PbZn5Se2Te4 (P3m1)

This crystal was built from MgZn5Se2Te4 (P3m1; itself made from ZnTe by substitution) by replacing Mg by Hg, then replacing Hg by Pb.

How was it computed?
HSE06: hybrid DFT (VASP), gave the structure
r2SCAN: meta-GGA DFT (VASP), relaxed for itself
PET-OMat-S: machine-learned potential, relaxed for itself

Computing times, on virtual CPUs of a shared Intel Xeon server
Method | k-points | One run
HSE06 (VASP) | 4×4×1 | not given
r2SCAN (VASP) | 8×8×1 | not given
TASK (GPAW) | 8×8×1 | 4.9 min on 6 CPUs
PBEsol0 (VASP) | 4×4×1 | not given
PET-OMat-S | n/a | under 1 s on 1 CPU
One run is the wall time to compute the 12-atom cell from scratch, at fixed geometry with those k-points, plus any analysis of its bands, orbitals and charges, which differs between methods. Semilocal runs correct the energies, forces and stresses of HSE06 (VASP) for a coarse k-mesh, and a single run's time leaves them out.

A machine-learned potential finds that this structure, once disturbed, distorts and gains at least 25 meV per atom. Spin-orbit coupling is left out of the properties listed below, though the crystal holds Pb and Te. The HSE06 k-mesh is coarse, which can put its gap about 0.05 eV off.

What does the calculation predict?
Method | Band gap (eV) | Formation energy (eV/atom) | Volume per atom (Å³) | Harmonic-mean electron mass (m_e)
HSE06 | 0.79 | −0.584 | 29.23 | n/a
r2SCAN | 0.33 | −0.556 | 28.86 | 0.727
PET-OMat-S | n/a | −0.466 | 29.85 | n/a

In HSE06 the gap is indirect; the valence edge is mainly Te p. The hybrid PBEsol0 in the program VASP disagrees on the band gap, giving 1.41 eV. PBEsol in the program VASP disagrees on the band gap, giving 0.08 eV.

What is known of its stability?
At 0 K, PET-OMat-S finds a vibration that is very soft or unstable.

Where are the atoms?
Trigonal, P3m1 (No. 156), with a = 4.256 Å, c = 22.363 Å
Pb 1b (1/3, 2/3, 0.3424)
Zn 1b (1/3, 2/3, 0.9829), 1c (2/3, 1/3, 0.1434), 1c (2/3, 1/3, 0.5368), 1b (1/3, 2/3, 0.6788), 1c (2/3, 1/3, 0.8211)
Se 1c (2/3, 1/3, 0.6491), 1b (1/3, 2/3, 0.7915)
Te 1b (1/3, 2/3, 0.1037), 1c (2/3, 1/3, 0.2639), 1b (1/3, 2/3, 0.4941), 1c (2/3, 1/3, 0.9424)